Relaxed structures: ScHf2N3

Films of ScHf2N3 were cut with (10-10) or (11-20) faces. Each has the bulk's composition, and bare surfaces. Indices refer to the conventional cell of the ordered crystal (P-3m1). On the cubic axes of the simpler crystal in which Sc and Hf aren't told apart, (10-10) is of the type {211} and (11-20) is of the type {110}. The in-plane lattice was held at the bulk's, and all atoms relaxed.

The (11-20) surface of ScHf2N3 (P-3m1), 9.5 Å film, relaxed in r2SCAN:
36
Lattice="7.8217 0 0 0 5.5293 0 0 0 20.9345" pbc="T T F"
Hf 2.633 0.841 6.498
Hf 5.189 4.688 6.498
N 6.48 0.884 6.594
Sc 0 2.765 6.552
N 3.911 2.765 6.587
N 1.342 4.645 6.594
Sc 0 0 8.005
N 1.333 1.84 8.043
Hf 5.24 1.861 7.965
Hf 2.581 3.668 7.965
N 6.488 3.69 8.043
N 3.911 0 8.069
Hf 2.6 0.918 9.645
Hf 5.221 4.611 9.645
N 6.482 0.925 9.682
Sc 0 2.765 9.676
N 3.911 2.765 9.66
N 1.339 4.604 9.682
Sc 0 0 11.258
N 3.911 0 11.274
N 1.339 1.84 11.252
Hf 5.221 1.847 11.29
Hf 2.6 3.683 11.29
N 6.482 3.69 11.252
N 6.488 0.925 12.892
Sc 0 2.765 12.93
N 3.911 2.765 12.866
N 1.333 4.604 12.892
Hf 2.581 0.904 12.969
Hf 5.24 4.625 12.969
N 3.911 0 14.348
N 1.342 1.88 14.341
N 6.48 3.649 14.341
Sc 0 0 14.383
Hf 5.189 1.924 14.437
Hf 2.633 3.606 14.437

The (11-20) surface of ScHf2N3 (P-3m1), 9.5 Å film, relaxed in PBEsol:
36
Lattice="7.7746 0 0 0 5.4972 0 0 0 20.9345" pbc="T T F"
Hf 2.6 0.863 6.574
N 6.446 0.877 6.598
Sc 0 2.749 6.59
N 3.887 2.749 6.579
N 1.328 4.62 6.598
Hf 5.174 4.634 6.574
Sc 0 0 8.033
N 1.317 1.829 8.047
Hf 5.207 1.838 7.997
Hf 2.567 3.659 7.997
N 6.458 3.668 8.047
N 3.887 0 8.073
Hf 2.588 0.909 9.654
N 6.453 0.92 9.684
Sc 0 2.749 9.681
N 3.887 2.749 9.662
N 1.322 4.577 9.684
Hf 5.187 4.588 9.654
Sc 0 0 11.253
N 3.887 0 11.272
N 1.322 1.828 11.251
Hf 5.187 1.84 11.28
Hf 2.588 3.657 11.28
N 6.453 3.669 11.251
Hf 2.567 0.91 12.938
N 6.458 0.92 12.888
Sc 0 2.749 12.901
N 3.887 2.749 12.861
N 1.317 4.578 12.888
Hf 5.207 4.587 12.938
Sc 0 0 14.344
N 1.328 1.872 14.336
N 6.446 3.625 14.336
N 3.887 0 14.355
Hf 5.174 1.886 14.36
Hf 2.6 3.611 14.36
